Relaxed structures from a DFT study of Zr on Y's site in YOF (R-3m)

They can include metastable forms and reference structures, such as a clean host or a free molecule. Learned potentials proposed many of the starting structures, and made any amorphous part.

A periodic cell (F22O22Y21Zr, net moment 1 μB), relaxed in DD-RSH-CAM:
66
Lattice="7.5924 -6.5752 0 -7.5924 -2.1917 6.2998 -1.8981 -7.6711 -6.2998" pbc="T T T"
F -0.001 -8.76 -5.601
Y 3.8 -13.147 -4.553
Y 1.897 -9.853 -4.556
Y -1.901 -9.845 -4.552
O 3.793 -10.98 -3.977
O -0.007 -10.943 -3.986
O -1.902 -7.664 -4.01
O 1.895 -7.654 -3.997
O -0.007 -13.139 -2.29
O -5.709 -9.856 -2.306
O 1.908 -9.86 -2.306
O -1.898 -9.765 -2.311
O 5.691 -9.843 -2.301
O -3.78 -6.628 -2.254
O -0.016 -6.632 -2.259
Zr -1.899 -7.585 -1.798
Y 3.806 -10.96 -1.733
Y -3.79 -10.921 -1.736
Y -0.013 -10.922 -1.734
Y -5.706 -7.673 -1.722
Y 1.911 -7.676 -1.729
Y 5.695 -7.653 -1.743
Y -0.009 -4.383 -1.729
F -5.694 -12.036 -0.69
F -1.908 -12.001 -0.716
F 1.912 -12.036 -0.7
F -7.596 -8.762 -0.676
F -3.861 -8.793 -0.658
F 0.066 -8.792 -0.657
F 3.791 -8.771 -0.69
F -1.896 -5.465 -0.71
F 1.884 -5.469 -0.705
F -0.001 -2.187 -0.693
F -1.9 -7.639 0.635
F -1.894 -14.213 0.691
F -3.795 -10.98 0.723
F -0.006 -10.991 0.708
F 5.686 -7.661 0.691
F -5.719 -7.645 0.706
F 1.924 -7.641 0.711
F -3.785 -4.377 0.703
F -0.005 -4.373 0.696
F 3.783 -4.372 0.696
Y -7.599 -8.761 1.749
Y -3.792 -8.754 1.729
Y -0.007 -8.752 1.724
Y 3.794 -8.752 1.745
Y -5.699 -5.475 1.748
Y -1.898 -5.467 1.745
Y -1.899 -12.056 1.753
Y 1.897 -5.465 1.757
O 1.89 -9.855 2.292
O -1.896 -9.848 2.289
O -7.594 -6.591 2.334
O -3.795 -6.569 2.3
O -0.005 -6.569 2.298
O 3.805 -6.552 2.314
O -1.894 -3.271 2.313
O -3.788 -8.757 4.006
O -0.004 -8.753 4.002
O -5.699 -5.47 4.002
O -1.9 -5.469 4.002
Y -3.795 -6.563 4.56
Y -0.004 -6.558 4.558
Y -5.702 -3.279 4.557
F -1.896 -7.654 5.629

A periodic cell (F22O22Y21Zr, charge -1), relaxed in DD-RSH-CAM:
66
Lattice="7.5924 -6.5752 0 -7.5924 -2.1917 6.2998 -1.8981 -7.6711 -6.2998" pbc="T T T"
F -0.003 -8.767 -5.616
Y -1.901 -9.889 -4.562
Y 1.873 -9.829 -4.555
Y 3.862 -13.096 -4.514
O -0.02 -10.953 -3.983
O 3.725 -10.928 -4.019
O -1.902 -7.764 -4.046
O 1.892 -7.646 -3.992
O -0.019 -13.134 -2.286
O -5.718 -9.865 -2.303
O 1.911 -9.868 -2.309
O 5.69 -9.777 -2.271
O -1.895 -9.709 -2.292
O -3.835 -6.694 -2.211
O 0.04 -6.694 -2.22
Zr -1.897 -7.394 -1.96
Y 3.87 -11.008 -1.787
Y -0.074 -4.428 -1.782
Y -3.776 -10.891 -1.719
Y -0.007 -10.893 -1.722
Y -5.737 -7.693 -1.705
Y 1.942 -7.711 -1.722
Y 5.697 -7.634 -1.735
F -5.692 -12.034 -0.692
F -1.908 -11.992 -0.725
F 1.913 -12.035 -0.697
F -7.61 -8.763 -0.677
F 3.793 -8.772 -0.673
F 1.881 -5.473 -0.7
F 0.003 -2.192 -0.686
F -3.899 -8.822 -0.631
F 0.107 -8.813 -0.624
F -1.897 -5.511 -0.642
F -1.891 -14.203 0.642
F -1.9 -7.659 0.615
F -3.797 -10.977 0.717
F -0.008 -10.985 0.703
F 5.684 -7.668 0.688
F -5.72 -7.638 0.703
F 1.938 -7.632 0.722
F -3.762 -4.379 0.703
F -0.019 -4.393 0.692
F 3.761 -4.371 0.683
Y -3.798 -8.767 1.722
Y -0.019 -8.768 1.712
Y 3.801 -8.74 1.749
Y -5.675 -5.462 1.738
Y -1.902 -12.108 1.795
Y -7.661 -8.709 1.787
Y -1.9 -5.48 1.766
Y 1.915 -5.47 1.754
O -1.899 -9.846 2.292
O 1.893 -9.848 2.284
O -3.782 -6.576 2.301
O -0.007 -6.574 2.293
O 3.807 -6.551 2.323
O -7.529 -6.532 2.297
O -1.89 -3.276 2.325
O -3.784 -8.752 4.015
O 0 -8.753 4.002
O -5.689 -5.47 4
O -1.9 -5.463 4.014
Y -0.008 -6.557 4.546
Y -3.811 -6.562 4.57
Y -5.709 -3.297 4.555
F -1.888 -7.643 5.634

A periodic cell (F22O22Y21Zr, charge -2, net moment 1 μB), relaxed in DD-RSH-CAM:
66
Lattice="7.5924 -6.5752 0 -7.5924 -2.1917 6.2998 -1.8981 -7.6711 -6.2998" pbc="T T T"
F 0.07 -8.832 -5.686
Y -1.906 -9.904 -4.579
Y 1.87 -9.838 -4.573
Y 3.903 -13.119 -4.437
O -1.835 -7.785 -4.235
O 3.721 -10.896 -4.053
O -0.017 -10.971 -3.997
O 1.903 -7.658 -4.01
O -0.03 -13.142 -2.291
O -5.722 -9.881 -2.296
O 1.89 -9.868 -2.33
O -1.888 -9.771 -2.313
O 5.697 -9.772 -2.259
O 0.052 -6.665 -2.256
O -3.992 -6.538 -2.169
Zr -1.99 -7.477 -1.989
Y 3.849 -10.983 -1.794
Y -0.095 -4.467 -1.792
Y -3.775 -10.901 -1.748
Y -0.012 -10.908 -1.735
Y -5.753 -7.69 -1.718
Y 1.906 -7.704 -1.745
Y 5.685 -7.631 -1.723
F -5.646 -12.064 -0.725
F -1.921 -11.998 -0.74
F -7.625 -8.775 -0.677
F -3.823 -8.771 -0.705
F 3.765 -8.773 -0.686
F 1.872 -5.487 -0.702
F -0.008 -2.179 -0.679
F 1.799 -11.982 -0.625
F 0.134 -8.85 -0.608
F -1.91 -5.507 -0.644
F -1.891 -14.17 0.618
F -0.076 -10.971 0.745
F -3.798 -10.933 0.675
F -5.698 -7.655 0.677
F -1.907 -7.681 0.72
F 5.636 -7.704 0.68
F 1.928 -7.639 0.719
F -3.78 -4.38 0.693
F -0.021 -4.406 0.677
F 3.738 -4.375 0.67
Y -3.798 -8.767 1.725
Y -0.038 -8.774 1.719
Y 3.796 -8.744 1.75
Y -5.686 -5.458 1.738
Y -1.908 -5.501 1.743
Y 1.915 -5.483 1.747
Y -1.902 -12.121 1.805
Y -7.666 -8.725 1.798
O -1.923 -9.851 2.317
O 1.882 -9.852 2.284
O -3.804 -6.571 2.303
O -0.003 -6.577 2.292
O 3.783 -6.576 2.321
O -7.523 -6.531 2.288
O -1.907 -3.3 2.307
O -0.007 -8.758 4
O -3.799 -8.747 4.01
O -5.696 -5.472 4.013
O -1.897 -5.481 3.993
Y -0.018 -6.564 4.548
Y -3.815 -6.564 4.57
Y -5.716 -3.307 4.559
F -1.893 -7.65 5.627

A periodic cell (F22O22Y21Zr, charge -3), relaxed in DD-RSH-CAM:
66
Lattice="7.5924 -6.5752 0 -7.5924 -2.1917 6.2998 -1.8981 -7.6711 -6.2998" pbc="T T T"
F 0.002 -8.789 -5.613
Y 1.907 -9.859 -4.555
Y 3.811 -13.255 -4.487
Y -1.99 -9.85 -4.529
O 3.781 -10.994 -3.988
O 0.018 -10.928 -3.967
O 1.871 -7.677 -3.981
O -1.792 -7.636 -4.05
O 0.019 -13.165 -2.291
O -5.756 -9.893 -2.274
O 1.923 -9.863 -2.279
O 5.7 -9.847 -2.33
O -0.157 -6.649 -2.277
O -1.769 -9.862 -2.226
O 3.66 -6.631 -2.238
O -3.669 -6.477 -2.186
Zr -2.117 -7.83 -1.956
Y -3.798 -10.861 -1.782
Y -5.629 -7.716 -1.767
Y 0.057 -11.01 -1.709
Y 3.847 -10.885 -1.693
Y 1.801 -7.688 -1.708
Y -0.041 -4.401 -1.71
F 1.925 -12.081 -0.715
F -5.701 -12.048 -0.671
F -1.881 -12.038 -0.682
F -7.556 -8.77 -0.654
F 3.824 -8.763 -0.675
F 1.805 -5.514 -0.701
F -0.028 -2.202 -0.672
F -3.772 -8.768 -0.643
F 0.06 -8.842 -0.615
F -1.884 -5.276 -0.575
F -1.921 -7.646 0.466
F -1.897 -14.258 0.678
F -3.823 -10.983 0.689
F 0.022 -11.045 0.684
F -5.68 -7.675 0.673
F 1.947 -7.667 0.688
F 5.695 -7.666 0.665
F 3.764 -4.378 0.666
F -3.89 -4.331 0.689
F 0.072 -4.318 0.717
Y -1.915 -12.115 1.72
Y -7.541 -8.761 1.722
Y 1.919 -5.424 1.739
Y 3.826 -8.755 1.777
Y -3.681 -8.687 1.825
Y -0.104 -8.695 1.79
Y -1.9 -5.614 1.788
Y -5.735 -5.433 1.763
O -1.895 -9.991 2.213
O -3.907 -6.495 2.249
O 0.104 -6.511 2.237
O 1.88 -9.849 2.314
O -7.596 -6.615 2.32
O 3.762 -6.529 2.295
O -1.913 -3.367 2.268
O -5.722 -5.5 4.018
O 0.091 -8.812 4.061
O -1.889 -5.35 4.057
Y -1.909 -9.726 4.468
Y -3.682 -6.624 4.492
Y -0.098 -6.621 4.489
Y -5.696 -3.339 4.579
F -1.91 -7.675 5.72

A periodic cell (F22O22Y21Zr, charge -1, net moment 2 μB), relaxed in DD-RSH-CAM:
66
Lattice="7.5924 -6.5752 0 -7.5924 -2.1917 6.2998 -1.8981 -7.6711 -6.2998" pbc="T T T"
F 0.035 -8.78 -5.619
Y 1.903 -9.854 -4.554
Y 3.811 -13.151 -4.516
Y -1.897 -9.843 -4.527
O -1.893 -7.667 -4.121
O 0.016 -10.956 -4.003
O 3.805 -10.939 -4.002
O 1.915 -7.669 -4.006
O -0.002 -13.142 -2.29
O -5.712 -9.864 -2.295
O -1.895 -9.921 -2.3
O 1.907 -9.859 -2.301
O 5.694 -9.835 -2.291
O -3.875 -6.526 -2.286
O 0.07 -6.532 -2.292
Zr -1.908 -7.651 -1.78
Y 3.805 -10.96 -1.743
Y -3.788 -10.931 -1.749
Y -0.003 -10.93 -1.743
Y -5.686 -7.667 -1.737
Y 1.884 -7.668 -1.746
Y 5.69 -7.655 -1.733
Y -0.015 -4.39 -1.738
F -5.682 -12.058 -0.694
F -1.902 -12.048 -0.684
F 1.876 -12.03 -0.658
F -7.602 -8.764 -0.679
F -3.823 -8.771 -0.674
F 0.028 -8.774 -0.671
F 3.785 -8.76 -0.685
F 1.915 -5.459 -0.669
F -1.899 -5.444 -0.671
F -0.002 -2.17 -0.68
F -1.895 -14.205 0.688
F -3.79 -10.952 0.693
F -0.017 -10.947 0.706
F -5.701 -7.655 0.702
F -1.902 -7.659 0.714
F 1.897 -7.659 0.7
F 5.66 -7.677 0.686
F -3.805 -4.375 0.7
F 0.003 -4.374 0.7
F 3.805 -4.376 0.7
Y -3.792 -8.752 1.736
Y 3.792 -8.758 1.748
Y -0.014 -8.75 1.733
Y -1.899 -5.477 1.738
Y -1.9 -12.047 1.75
Y -7.603 -8.764 1.778
Y -5.703 -5.468 1.75
Y 1.903 -5.468 1.753
O 1.884 -9.853 2.3
O -1.904 -9.848 2.305
O -7.596 -6.551 2.304
O -3.803 -6.561 2.305
O 0.002 -6.563 2.303
O 3.784 -6.577 2.301
O -1.913 -3.286 2.294
O -3.795 -8.752 4.007
O -0.005 -8.753 4.004
O -5.696 -5.468 4.011
O -1.895 -5.475 4.001
Y -3.796 -6.564 4.564
Y 0.001 -6.56 4.566
Y -5.704 -3.279 4.565
F -1.894 -7.66 5.617

A periodic cell (F22O22Y21Zr, charge -3, net moment 2 μB), relaxed in DD-RSH-CAM:
66
Lattice="7.5924 -6.5752 0 -7.5924 -2.1917 6.2998 -1.8981 -7.6711 -6.2998" pbc="T T T"
F 0.037 -8.79 -5.612
Y 1.912 -9.85 -4.557
Y 3.819 -13.174 -4.492
Y -1.92 -9.871 -4.543
O -1.882 -7.685 -4.126
O 0.019 -10.952 -4.008
O 3.799 -10.958 -3.991
O 1.899 -7.688 -4.002
O 0.012 -13.147 -2.293
O -5.706 -9.858 -2.288
O -1.88 -9.93 -2.305
O 1.905 -9.888 -2.292
O 5.701 -9.853 -2.29
O -3.877 -6.528 -2.266
O 0.043 -6.538 -2.294
O 3.677 -6.639 -2.237
Zr -1.921 -7.667 -1.791
Y -0.008 -10.965 -1.736
Y 3.829 -10.951 -1.721
Y -3.786 -10.894 -1.738
Y -5.705 -7.673 -1.72
Y 1.837 -7.702 -1.728
Y -0.014 -4.384 -1.724
F -5.697 -12.066 -0.676
F -1.879 -12.05 -0.666
F 1.876 -12.047 -0.66
F -7.585 -8.775 -0.662
F -3.813 -8.761 -0.66
F -0.005 -8.784 -0.679
F 3.786 -8.79 -0.678
F -1.901 -5.454 -0.668
F 0.009 -2.193 -0.658
F 1.895 -5.463 -0.649
F -1.9 -7.662 0.593
F -1.907 -14.241 0.682
F -3.812 -10.984 0.678
F -0.002 -10.961 0.683
F -5.72 -7.671 0.688
F 1.913 -7.677 0.678
F 5.665 -7.682 0.686
F -3.817 -4.371 0.679
F 0.003 -4.361 0.694
F 3.827 -4.383 0.708
Y -1.903 -12.105 1.736
Y 3.79 -8.784 1.736
Y 1.948 -5.456 1.735
Y -5.744 -5.44 1.749
Y -7.581 -8.781 1.763
Y -3.691 -8.697 1.814
Y -0.12 -8.696 1.812
Y -1.899 -5.604 1.812
O -1.909 -9.987 2.243
O -3.911 -6.505 2.248
O 0.114 -6.507 2.246
O 1.898 -9.855 2.304
O -7.603 -6.58 2.297
O 3.8 -6.592 2.305
O -1.919 -3.284 2.294
O -5.71 -5.493 4.009
O 0.105 -8.831 4.057
O -1.891 -5.348 4.059
Y -1.904 -9.739 4.489
Y -3.688 -6.639 4.485
Y -0.104 -6.636 4.489
Y -5.664 -3.331 4.569
F -1.9 -7.676 5.708

A periodic cell (F22O22Y21Zr, charge -1, net moment 2 μB), relaxed in HSE06:
66
Lattice="7.5924 -6.5752 0 -7.5924 -2.1917 6.2998 -1.8981 -7.6711 -6.2998" pbc="T T T"
F 0.033 -8.778 -5.618
Y 1.899 -9.854 -4.551
Y 3.814 -13.151 -4.511
Y -1.898 -9.839 -4.521
O -1.894 -7.666 -4.123
O 0.013 -10.958 -4.003
O 3.802 -10.937 -4.001
O 1.913 -7.667 -4.006
O -0.001 -13.142 -2.288
O -5.714 -9.865 -2.291
O -1.896 -9.915 -2.286
O 1.91 -9.861 -2.295
O 5.695 -9.832 -2.288
O -3.865 -6.532 -2.273
O 0.062 -6.534 -2.279
Zr -1.905 -7.654 -1.817
Y 3.811 -10.96 -1.743
Y -3.791 -10.93 -1.748
Y 0 -10.93 -1.743
Y -5.684 -7.67 -1.737
Y 1.884 -7.672 -1.746
Y 5.689 -7.655 -1.731
Y -0.018 -4.387 -1.738
F -5.683 -12.058 -0.691
F -1.901 -12.048 -0.682
F 1.878 -12.033 -0.659
F -7.602 -8.764 -0.678
F -3.807 -8.762 -0.676
F 0.01 -8.763 -0.676
F 3.786 -8.759 -0.683
F -1.898 -5.462 -0.674
F 1.915 -5.459 -0.668
F -0.003 -2.169 -0.678
F -1.895 -14.208 0.687
F -3.791 -10.95 0.691
F -0.017 -10.944 0.703
F -5.7 -7.659 0.701
F -1.901 -7.659 0.688
F 1.894 -7.66 0.697
F 5.662 -7.675 0.686
F -3.804 -4.376 0.699
F 0.001 -4.373 0.699
F 3.808 -4.377 0.701
Y -3.795 -8.754 1.737
Y -0.011 -8.752 1.733
Y 3.795 -8.755 1.749
Y -5.703 -5.469 1.748
Y -1.898 -5.473 1.738
Y -1.9 -12.05 1.751
Y -7.608 -8.765 1.782
Y 1.903 -5.467 1.751
O 1.886 -9.854 2.299
O -1.903 -9.844 2.302
O -7.593 -6.55 2.303
O -3.799 -6.563 2.303
O 0 -6.565 2.3
O 3.782 -6.575 2.301
O -1.913 -3.287 2.295
O -3.796 -8.751 4.008
O -0.006 -8.753 4.003
O -5.696 -5.47 4.012
O -1.894 -5.475 4.002
Y -3.796 -6.563 4.566
Y 0.002 -6.56 4.569
Y -5.705 -3.28 4.567
F -1.894 -7.66 5.619
